Relaxed structures: Ba2SbVN4

In Ba2SbVN4, every Sb atom was replaced by As or Bi. Each began in the structure of Ba2SbVN4, and the atoms and the lattice relaxed within its symmetry.

Ba2SbVN4 (P4mm), relaxed in PBEsol (Quantum ESPRESSO):
{"group": "P4mm", "cell": {"a": 4.064, "c": 8.119}, "sites": [["Ba", "1a", 0, 0, 0.1854], ["Ba", "1b", 0.5, 0.5, 0.85], ["N", "1a", 0, 0, 0.8425], ["N", "1b", 0.5, 0.5, 0.1914], ["N", "2c", 0, 0.5, 0.4702], ["Sb", "1a", 0, 0, 0.5892], ["V", "1b", 0.5, 0.5, 0.4011]]}

Ba2SbVN4 (P4mm), relaxed in rev-vdW-DF2 (CP2K):
{"group": "P4mm", "cell": {"a": 4.11, "c": 8.256}, "sites": [["Ba", "1a", 0, 0, 0.1863], ["Ba", "1b", 0.5, 0.5, 0.8524], ["N", "1a", 0, 0, 0.8463], ["N", "1b", 0.5, 0.5, 0.1912], ["N", "2c", 0, 0.5, 0.4666], ["Sb", "1a", 0, 0, 0.5913], ["V", "1b", 0.5, 0.5, 0.3993]]}

Ba2BiVN4 (P4mm), unstable to distortion according to a learned potential, relaxed in PBEsol (Quantum ESPRESSO):
{"group": "P4mm", "cell": {"a": 4.027, "c": 8.752}, "sites": [["Ba", "1a", 0, 0, 0.1991], ["Ba", "1b", 0.5, 0.5, 0.8824], ["Bi", "1a", 0, 0, 0.5941], ["N", "1a", 0, 0, 0.8532], ["N", "1b", 0.5, 0.5, 0.1975], ["N", "2c", 0, 0.5, 0.4412], ["V", "1b", 0.5, 0.5, 0.3915]]}

Ba2BiVN4 (P4mm), unstable to distortion according to a learned potential, relaxed in rev-vdW-DF2 (CP2K):
{"group": "P4mm", "cell": {"a": 4.069, "c": 8.876}, "sites": [["Ba", "1a", 0, 0, 0.1986], ["Ba", "1b", 0.5, 0.5, 0.8836], ["Bi", "1a", 0, 0, 0.5956], ["N", "1a", 0, 0, 0.8551], ["N", "1b", 0.5, 0.5, 0.1972], ["N", "2c", 0, 0.5, 0.4398], ["V", "1b", 0.5, 0.5, 0.3903]]}

Ba2AsVN4 (P4mm), held on the lattice of Ba2SbVN4, relaxed in r2SCAN (VASP):
{"group": "P4mm", "cell": {"a": 4.099, "c": 8.097}, "sites": [["As", "1a", 0, 0, 0.5858], ["Ba", "1a", 0, 0, 0.195], ["Ba", "1b", 0.5, 0.5, 0.8205], ["N", "1a", 0, 0, 0.8092], ["N", "1b", 0.5, 0.5, 0.2019], ["N", "2c", 0, 0.5, 0.487], ["V", "1b", 0.5, 0.5, 0.4136]]}

Ba2AsVN4 (P4mm), held on the lattice of Ba2SbVN4, relaxed in PBEsol (Quantum ESPRESSO):
{"group": "P4mm", "cell": {"a": 4.064, "c": 8.119}, "sites": [["As", "1a", 0, 0, 0.5857], ["Ba", "1a", 0, 0, 0.1979], ["Ba", "1b", 0.5, 0.5, 0.8237], ["N", "1a", 0, 0, 0.81], ["N", "1b", 0.5, 0.5, 0.2029], ["N", "2c", 0, 0.5, 0.4833], ["V", "1b", 0.5, 0.5, 0.4132]]}

Ba2AsVN4 (P4mm), held on the lattice of Ba2SbVN4, relaxed in rev-vdW-DF2 (CP2K):
{"group": "P4mm", "cell": {"a": 4.11, "c": 8.258}, "sites": [["As", "1a", 0, 0, 0.588], ["Ba", "1a", 0, 0, 0.1981], ["Ba", "1b", 0.5, 0.5, 0.824], ["N", "1a", 0, 0, 0.8116], ["N", "1b", 0.5, 0.5, 0.2033], ["N", "2c", 0, 0.5, 0.4815], ["V", "1b", 0.5, 0.5, 0.4121]]}
